Relaxed structures: SrO

One point defect at a time was put into SrO: Sr vacancy; O vacancy. The perfect cell has 32 atoms. Its lattice was held, and the atoms relaxed.

A neutral Sr vacancy in SrO (Fm-3m), 32-atom cell, spin-polarized, relaxed in PBEsol (Quantum ESPRESSO):
{"group": "Im-3m", "cell": {"a": 10.246}, "sites": [["O", "8c", 0.25, 0.25, 0.25], ["O", "12d", 0, 0.25, 0.5], ["O", "12e", 0, 0, 0.269], ["Sr", "6b", 0, 0, 0.5], ["Sr", "24h", 0, 0.2471, 0.2471]]}

A neutral O vacancy in SrO (Fm-3m), 32-atom cell, relaxed in PBEsol (Quantum ESPRESSO):
{"group": "Im-3m", "cell": {"a": 10.246}, "sites": [["O", "6b", 0, 0, 0.5], ["O", "24h", 0, 0.251, 0.251], ["Sr", "8c", 0.25, 0.25, 0.25], ["Sr", "12d", 0, 0.25, 0.5], ["Sr", "12e", 0, 0, 0.2561]]}
